Relaxed structures: PtPd9Sn2

In PtPd9Sn2, one Sn atom in 4 was replaced by Cd, In or Bi. All runs used one cell of 24 atoms, in which the atoms and the lattice relaxed.

Cd substituting for Sn in PtPd9Sn2 (P4/mmm), 1 in 4, relaxed in r2SCAN:
{"group": "I4mm", "cell": {"a": 5.637, "c": 23.607}, "sites": [["Cd", "2a", 0, 0, 0.1656], ["Pd", "4b", 0, 0.5, 0.1661], ["Pd", "4b", 0, 0.5, 0.3346], ["Pd", "4b", 0, 0.5, 0.4995], ["Pd", "8c", 0.2485, 0.2485, 0.7507], ["Pd", "8c", 0.249, 0.249, 0.5819], ["Pd", "8c", 0.25, 0.25, 0.9173], ["Pt", "2a", 0, 0, 0.0005], ["Pt", "2a", 0, 0, 0.4999], ["Sn", "2a", 0, 0, 0.3339], ["Sn", "2a", 0, 0, 0.6648], ["Sn", "2a", 0, 0, 0.8348]]}

Cd substituting for Sn in PtPd9Sn2 (P4/mmm), 1 in 4, relaxed in PBEsol:
{"group": "I4mm", "cell": {"a": 5.596, "c": 23.432}, "sites": [["Cd", "2a", 0, 0, 0.1655], ["Pd", "4b", 0, 0.5, 0.1658], ["Pd", "4b", 0, 0.5, 0.3348], ["Pd", "4b", 0, 0.5, 0.4997], ["Pd", "8c", 0.2489, 0.2489, 0.7505], ["Pd", "8c", 0.2492, 0.2492, 0.5816], ["Pd", "8c", 0.25, 0.25, 0.9178], ["Pt", "2a", 0, 0, 0.0005], ["Pt", "2a", 0, 0, 0.5001], ["Sn", "2a", 0, 0, 0.3341], ["Sn", "2a", 0, 0, 0.6648], ["Sn", "2a", 0, 0, 0.8346]]}

In substituting for Sn in PtPd9Sn2 (P4/mmm), 1 in 4, relaxed in r2SCAN:
{"group": "I4mm", "cell": {"a": 5.646, "c": 23.57}, "sites": [["In", "2a", 0, 0, 0.1652], ["Pd", "4b", 0, 0.5, 0.1659], ["Pd", "4b", 0, 0.5, 0.3344], ["Pd", "4b", 0, 0.5, 0.4998], ["Pd", "8c", 0.2492, 0.2492, 0.7504], ["Pd", "8c", 0.2495, 0.2495, 0.5822], ["Pd", "8c", 0.25, 0.25, 0.9174], ["Pt", "2a", 0, 0, 0.0003], ["Pt", "2a", 0, 0, 0.4999], ["Sn", "2a", 0, 0, 0.3347], ["Sn", "2a", 0, 0, 0.6645], ["Sn", "2a", 0, 0, 0.8352]]}

In substituting for Sn in PtPd9Sn2 (P4/mmm), 1 in 4, relaxed in PBEsol:
{"group": "I4mm", "cell": {"a": 5.604, "c": 23.41}, "sites": [["In", "2a", 0, 0, 0.1652], ["Pd", "4b", 0, 0.5, 0.1657], ["Pd", "4b", 0, 0.5, 0.3346], ["Pd", "4b", 0, 0.5, 0.4998], ["Pd", "8c", 0.2493, 0.2493, 0.7503], ["Pd", "8c", 0.2495, 0.2495, 0.5817], ["Pd", "8c", 0.25, 0.25, 0.9179], ["Pt", "2a", 0, 0, 0.0002], ["Pt", "2a", 0, 0, 0.5], ["Sn", "2a", 0, 0, 0.3348], ["Sn", "2a", 0, 0, 0.6646], ["Sn", "2a", 0, 0, 0.8351]]}

Bi substituting for Sn in PtPd9Sn2 (P4/mmm), 1 in 4, relaxed in r2SCAN:
{"group": "I4mm", "cell": {"a": 5.675, "c": 23.632}, "sites": [["Bi", "2a", 0, 0, 0.1636], ["Pd", "4b", 0, 0.5, 0.1661], ["Pd", "4b", 0, 0.5, 0.3347], ["Pd", "4b", 0, 0.5, 0.4993], ["Pd", "8c", 0.2472, 0.2472, 0.7517], ["Pd", "8c", 0.2474, 0.2474, 0.5809], ["Pd", "8c", 0.2499, 0.2499, 0.9175], ["Pt", "2a", 0, 0, 0.4985], ["Pt", "2a", 0, 0, 0.9996], ["Sn", "2a", 0, 0, 0.3362], ["Sn", "2a", 0, 0, 0.6644], ["Sn", "2a", 0, 0, 0.837]]}

Bi substituting for Sn in PtPd9Sn2 (P4/mmm), 1 in 4, relaxed in PBEsol:
{"group": "I4mm", "cell": {"a": 5.632, "c": 23.471}, "sites": [["Bi", "2a", 0, 0, 0.1639], ["Pd", "4b", 0, 0.5, 0.1659], ["Pd", "4b", 0, 0.5, 0.3348], ["Pd", "4b", 0, 0.5, 0.4993], ["Pd", "8c", 0.2474, 0.2474, 0.7516], ["Pd", "8c", 0.2476, 0.2476, 0.5806], ["Pd", "8c", 0.2499, 0.2499, 0.9179], ["Pt", "2a", 0, 0, 0.4986], ["Pt", "2a", 0, 0, 0.9997], ["Sn", "2a", 0, 0, 0.336], ["Sn", "2a", 0, 0, 0.6644], ["Sn", "2a", 0, 0, 0.837]]}
